Relaxed structures: In2PSb

The outermost plane of Sb on both faces of a (11-20) film of In2PSb was replaced by As or Bi. The film has 16 atoms in its cell. They relaxed, at the in-plane lattice that an earlier step gave it.

A (11-20) film of In2PSb, about 9 Å thick ({110} on the underlying cubic axes), relaxed in PBEsol (GPAW):
16
Lattice="7.6018 0 0 -2.5075 7.1342 0 0 0 19.5681" pbc="T T F"
Sb -1.246 6.289 5.944
P 3.804 2.652 6.511
In 6.037 3.724 6.994
In 3.605 0.191 7.13
In 5.094 6.966 8.383
In 2.801 3.545 8.676
P 2.686 6.151 8.731
Sb 0.143 2.585 8.848
Sb -1.111 6.152 10.72
P 3.94 2.584 10.837
In 1.547 7.112 10.892
In 6.348 3.399 11.185
In 2.351 3.758 12.439
In 7.29 0.157 12.574
P 2.55 6.219 13.057
Sb 0.008 2.722 13.624

A (11-20) film of In2PSb, about 9 Å thick ({110} on the underlying cubic axes), with As for the outermost Sb, relaxed in PBEsol (GPAW):
16
Lattice="7.6018 0 0 -2.5075 7.1342 0 0 0 20.6801" pbc="T T F"
As -1.224 6.263 6.741
P 3.812 2.651 7.077
In 6.039 3.787 7.567
In 3.536 0.172 7.713
In 5.11 6.957 8.957
In 2.81 3.544 9.244
P 2.691 6.147 9.268
Sb 0.151 2.583 9.372
Sb -1.103 6.15 11.309
P 3.944 2.58 11.413
In 1.556 7.111 11.436
In 6.363 3.39 11.723
In 2.282 3.739 12.967
In 7.292 0.22 13.114
P 2.559 6.218 13.603
As 0.03 2.696 13.939

A (11-20) film of In2PSb, about 9 Å thick ({110} on the underlying cubic axes), with Bi for the outermost Sb, relaxed in PBEsol (GPAW):
16
Lattice="7.6018 0 0 -2.5075 7.1342 0 0 0 20.6801" pbc="T T F"
Bi -1.258 6.305 6.383
P 3.803 2.651 7.069
In 6.037 3.713 7.549
In 3.626 0.19 7.677
In 5.094 6.964 8.927
In 2.797 3.546 9.231
P 2.687 6.151 9.294
Sb 0.14 2.584 9.417
Sb -1.114 6.151 11.263
P 3.94 2.584 11.386
In 1.543 7.113 11.45
In 6.347 3.397 11.753
In 2.372 3.758 13.004
In 7.291 0.146 13.132
P 2.55 6.218 13.611
Bi -0.005 2.738 14.297
